Computed properties of Nb4Pd3P8 (P-4m2)

Nb4Pd3P8 was built from Ti4Ni3P8 (P-4m2; itself made from Hf4Ni3As8 by substitution) by replacing Ti by Nb, then replacing Ni by Pd.

We optimised the atoms and lattice with plane-wave PBE in GPAW, keeping the symmetry. For comparison we relaxed it with the machine-learned potential PET-OMat-S.

Computing times, on virtual CPUs of a shared server
Method | k-points | One run
PBE (GPAW) | 8×8×2 | 2.5 min on 8 CPUs
PET-OMat-S | n/a | under 1 s on 1 CPU
One run is the wall time to compute the 15-atom cell from scratch, at fixed geometry with those k-points, plus any analysis of its bands, orbitals and charges, which differs between methods.

A machine-learned potential finds that this structure, once disturbed, distorts and gains at least 58 meV per atom. The density of states is a broadened average over interpolated bands, and can be 20% or more from the value at the Fermi level itself. The formation energy's elemental references include orthorhombic P.

Property | PBE | PET-OMat-S
Formation energy (eV/atom) | −0.531 | −0.517
Volume per atom (Å³) | 15.43 | 15.47
Density of states within 0.4 eV of E_F (states/eV per atom) | 0.42 | n/a

It has no band gap in PBE, and the states at the Fermi level are mainly Nb d and Pd d.

At 0 K, PET-OMat-S finds it unstable, with imaginary vibration at the zone centre (down to 126i cm⁻¹).

The crystal is tetragonal (P-4m2). Its primitive cell in extended XYZ format, in Å:
15
Lattice="-3.5963 0 0 0 -3.5963 0 0 0 17.8969" pbc="T T T"
P -1.798 0 16.317
P -1.798 0 7.205
P 0 -1.798 1.58
P 0 -1.798 10.692
P 0 0 13.506
P 0 0 4.391
P -1.798 -1.798 13.5
P -1.798 -1.798 4.397
Nb -1.798 0 2.524
Nb -1.798 0 11.631
Nb 0 -1.798 15.373
Nb 0 -1.798 6.266
Pd 0 0 8.948
Pd -1.798 -1.798 0
Pd -1.798 -1.798 8.948